Relaxed structures: SnMo2S5Te

In SnMo2S5Te, every Mo atom was replaced by V, Hf or Re. Each began in the structure of SnMo2S5Te, and the atoms and the lattice relaxed within its symmetry.

SnMo2S5Te (P3m1), relaxed in r2SCAN+D3(BJ) (VASP):
{"group": "P3m1", "cell": {"a": 3.371, "c": 18.717}, "sites": [["Mo", "1b", "1/3", "2/3", 0.6797], ["Mo", "1c", "2/3", "1/3", 0.3278], ["S", "1a", 0, 0, 0.7573], ["S", "1b", "1/3", "2/3", 0.2479], ["S", "1b", "1/3", "2/3", 0.4075], ["S", "1c", "2/3", "1/3", 0.0879], ["S", "1c", "2/3", "1/3", 0.9142], ["Sn", "1a", 0, 0, 0.0009], ["Te", "1a", 0, 0, 0.579]]}

SnV2S5Te (P3m1), spin-polarized, relaxed in rev-vdW-DF2 (VASP):
{"group": "P3m1", "cell": {"a": 3.402, "c": 17.849}, "sites": [["S", "1a", 0, 0, 0.7541], ["S", "1b", "1/3", "2/3", 0.25], ["S", "1b", "1/3", "2/3", 0.4087], ["S", "1c", "2/3", "1/3", 0.0925], ["S", "1c", "2/3", "1/3", 0.9079], ["Sn", "1a", 0, 0, 0.0006], ["Te", "1a", 0, 0, 0.5764], ["V", "1b", "1/3", "2/3", 0.6826], ["V", "1c", "2/3", "1/3", 0.3292]]}

SnHf2S5Te (P3m1), unstable to distortion according to a learned potential, relaxed in r2SCAN+D3(BJ) (VASP):
{"group": "P3m1", "cell": {"a": 3.586, "c": 18.89}, "sites": [["Hf", "1b", "1/3", "2/3", 0.6855], ["Hf", "1c", "2/3", "1/3", 0.3246], ["S", "1a", 0, 0, 0.7605], ["S", "1b", "1/3", "2/3", 0.2435], ["S", "1b", "1/3", "2/3", 0.406], ["S", "1c", "2/3", "1/3", 0.0855], ["S", "1c", "2/3", "1/3", 0.9164], ["Sn", "1a", 0, 0, 0.0012], ["Te", "1a", 0, 0, 0.579]]}

SnHf2S5Te (P3m1), unstable to distortion according to a learned potential, relaxed in rev-vdW-DF2 (VASP):
{"group": "P3m1", "cell": {"a": 3.585, "c": 18.698}, "sites": [["Hf", "1b", "1/3", "2/3", 0.6865], ["Hf", "1c", "2/3", "1/3", 0.3238], ["S", "1a", 0, 0, 0.763], ["S", "1b", "1/3", "2/3", 0.2412], ["S", "1b", "1/3", "2/3", 0.4069], ["S", "1c", "2/3", "1/3", 0.0879], ["S", "1c", "2/3", "1/3", 0.9146], ["Sn", "1a", 0, 0, 0.0017], ["Te", "1a", 0, 0, 0.5764]]}

SnRe2S5Te (P3m1), unstable to distortion according to a learned potential, relaxed in rev-vdW-DF2 (VASP):
{"group": "P3m1", "cell": {"a": 3.428, "c": 18.052}, "sites": [["Re", "1b", "1/3", "2/3", 0.6803], ["Re", "1c", "2/3", "1/3", 0.3302], ["S", "1a", 0, 0, 0.7554], ["S", "1b", "1/3", "2/3", 0.2518], ["S", "1b", "1/3", "2/3", 0.4081], ["S", "1c", "2/3", "1/3", 0.0912], ["S", "1c", "2/3", "1/3", 0.9085], ["Sn", "1a", 0, 0, 0], ["Te", "1a", 0, 0, 0.5764]]}

SnV2S5Te (P3m1), held on the lattice of SnMo2S5Te, spin-polarized, relaxed in r2SCAN+D3(BJ) (VASP):
{"group": "P3m1", "cell": {"a": 3.371, "c": 18.73}, "sites": [["S", "1a", 0, 0, 0.7521], ["S", "1b", "1/3", "2/3", 0.2531], ["S", "1b", "1/3", "2/3", 0.4063], ["S", "1c", "2/3", "1/3", 0.0859], ["S", "1c", "2/3", "1/3", 0.9121], ["Sn", "1a", 0, 0, 0.9992], ["Te", "1a", 0, 0, 0.5814], ["V", "1b", "1/3", "2/3", 0.6823], ["V", "1c", "2/3", "1/3", 0.3297]]}

SnV2S5Te (P3m1), held on the lattice of SnMo2S5Te, spin-polarized, relaxed in rev-vdW-DF2 (VASP):
{"group": "P3m1", "cell": {"a": 3.379, "c": 18.59}, "sites": [["S", "1a", 0, 0, 0.7526], ["S", "1b", "1/3", "2/3", 0.2524], ["S", "1b", "1/3", "2/3", 0.4068], ["S", "1c", "2/3", "1/3", 0.0879], ["S", "1c", "2/3", "1/3", 0.91], ["Sn", "1a", 0, 0, 0.9993], ["Te", "1a", 0, 0, 0.5804], ["V", "1b", "1/3", "2/3", 0.6831], ["V", "1c", "2/3", "1/3", 0.3295]]}
